Relaxed structures: TaS2

A uniaxial stress strained TaS2 along [1-100]. Positive strain is tensile. The atoms and the rest of the lattice relaxed, so that the only stress is the imposed one.

TaS2 (R-3m), relaxed in optPBE-vdW (VASP):
{"group": "R-3m", "cell": {"a": 3.392, "c": 18.624}, "sites": [["S", "6c", 0, 0, 0.2507], ["Ta", "3a", 0, 0, 0]]}

TaS2 (R-3m), -0.8% uniaxial strain along [1-100], relaxed in r2SCAN+D3(BJ) (our DFT code):
{"group": "C2/m", "cell": {"a": 5.777, "b": 3.368, "c": 6.347, "beta": 107.6}, "sites": [["S", "4i", 0.2492, 0.5, 0.2516], ["Ta", "2a", 0, 0, 0]]}

TaS2 (R-3m), -0.8% uniaxial strain along [1-100], relaxed in rVV10 (our DFT code):
{"group": "C2/m", "cell": {"a": 5.848, "b": 3.41, "c": 6.389, "beta": 107.71}, "sites": [["S", "4i", 0.25, 0, 0.7459], ["Ta", "2a", 0, 0, 0]]}

TaS2 (R-3m), -0.8% uniaxial strain along [1-100], relaxed in LDA (GPAW):
{"group": "C2/m", "cell": {"a": 5.656, "b": 3.297, "c": 6.218, "beta": 107.68}, "sites": [["S", "4i", 0.2477, 0, 0.7403], ["Ta", "2a", 0, 0, 0]]}

TaS2 (R-3m), -0.8% uniaxial strain along [1-100], relaxed in HSE06+D3(BJ) (our DFT code):
{"group": "C2/m", "cell": {"a": 5.677, "b": 3.309, "c": 6.156, "beta": 107.93}, "sites": [["S", "4i", 0.2467, 0, 0.7376], ["Ta", "2a", 0, 0, 0]]}

TaS2 (R-3m), -1.6% uniaxial strain along [1-100], relaxed in r2SCAN+D3(BJ) (our DFT code):
{"group": "C2/m", "cell": {"a": 5.73, "b": 3.375, "c": 6.346, "beta": 107.37}, "sites": [["S", "4i", 0.2478, 0.5, 0.252], ["Ta", "2a", 0, 0, 0]]}

TaS2 (R-3m), -1.6% uniaxial strain along [1-100], relaxed in rVV10 (our DFT code):
{"group": "C2/m", "cell": {"a": 5.801, "b": 3.416, "c": 6.389, "beta": 107.46}, "sites": [["S", "4i", 0.2486, 0.5, 0.2545], ["Ta", "2a", 0, 0, 0]]}

TaS2 (R-3m), -1.6% uniaxial strain along [1-100], relaxed in LDA (GPAW):
{"group": "C2/m", "cell": {"a": 5.61, "b": 3.302, "c": 6.222, "beta": 107.55}, "sites": [["S", "4i", 0.2485, 0, 0.7398], ["Ta", "2a", 0, 0, 0]]}

TaS2 (R-3m), -1.6% uniaxial strain along [1-100], relaxed in HSE06+D3(BJ) (our DFT code):
{"group": "C2/m", "cell": {"a": 5.631, "b": 3.314, "c": 6.158, "beta": 107.8}, "sites": [["S", "4i", 0.2475, 0, 0.7371], ["Ta", "2a", 0, 0, 0]]}

TaS2 (R-3m), -2.4% uniaxial strain along [1-100], relaxed in r2SCAN+D3(BJ) (our DFT code):
{"group": "C2/m", "cell": {"a": 5.684, "b": 3.383, "c": 6.343, "beta": 107.1}, "sites": [["S", "4i", 0.2461, 0.5, 0.2524], ["Ta", "2a", 0, 0, 0]]}

TaS2 (R-3m), -2.4% uniaxial strain along [1-100], relaxed in rVV10 (our DFT code):
{"group": "C2/m", "cell": {"a": 5.754, "b": 3.423, "c": 6.389, "beta": 107.19}, "sites": [["S", "4i", 0.2469, 0.5, 0.2548], ["Ta", "2a", 0, 0, 0]]}

TaS2 (R-3m), -2.4% uniaxial strain along [1-100], relaxed in optPBE-vdW (VASP):
{"group": "C2/m", "cell": {"a": 5.735, "b": 3.413, "c": 6.503, "beta": 106.6}, "sites": [["S", "4i", 0.244, 0.5, 0.2491], ["Ta", "2a", 0, 0, 0]]}

TaS2 (R-3m), -2.4% uniaxial strain along [1-100], relaxed in LDA (GPAW):
{"group": "C2/m", "cell": {"a": 5.565, "b": 3.307, "c": 6.225, "beta": 107.41}, "sites": [["S", "4i", 0.2495, 0, 0.7393], ["Ta", "2a", 0, 0, 0]]}

TaS2 (R-3m), -2.4% uniaxial strain along [1-100], relaxed in HSE06+D3(BJ) (our DFT code):
{"group": "C2/m", "cell": {"a": 5.585, "b": 3.319, "c": 6.16, "beta": 107.64}, "sites": [["S", "4i", 0.2484, 0, 0.7367], ["Ta", "2a", 0, 0, 0]]}

TaS2 (R-3m), -2.4% uniaxial strain along [1-100], other dimensions held, relaxed in r2SCAN+D3(BJ) (our DFT code):
{"group": "C2/m", "cell": {"a": 5.684, "b": 3.362, "c": 6.333, "beta": 107.41}, "sites": [["S", "4i", 0.2486, 0.5, 0.2539], ["Ta", "2a", 0, 0, 0]]}

TaS2 (R-3m), -2.4% uniaxial strain along [1-100], other dimensions held, relaxed in rVV10 (our DFT code):
{"group": "C2/m", "cell": {"a": 5.754, "b": 3.404, "c": 6.372, "beta": 107.52}, "sites": [["S", "4i", 0.2494, 0.5, 0.2565], ["Ta", "2a", 0, 0, 0]]}

TaS2 (R-3m), -2.4% uniaxial strain along [1-100], other dimensions held, relaxed in LDA (GPAW):
{"group": "C2/m", "cell": {"a": 5.565, "b": 3.292, "c": 6.201, "beta": 107.4}, "sites": [["S", "4i", 0.2488, 0, 0.7378], ["Ta", "2a", 0, 0, 0]]}

TaS2 (R-3m), -2.4% uniaxial strain along [1-100], other dimensions held, relaxed in HSE06+D3(BJ) (our DFT code):
{"group": "C2/m", "cell": {"a": 5.585, "b": 3.304, "c": 6.139, "beta": 107.65}, "sites": [["S", "4i", 0.2477, 0, 0.7354], ["Ta", "2a", 0, 0, 0]]}
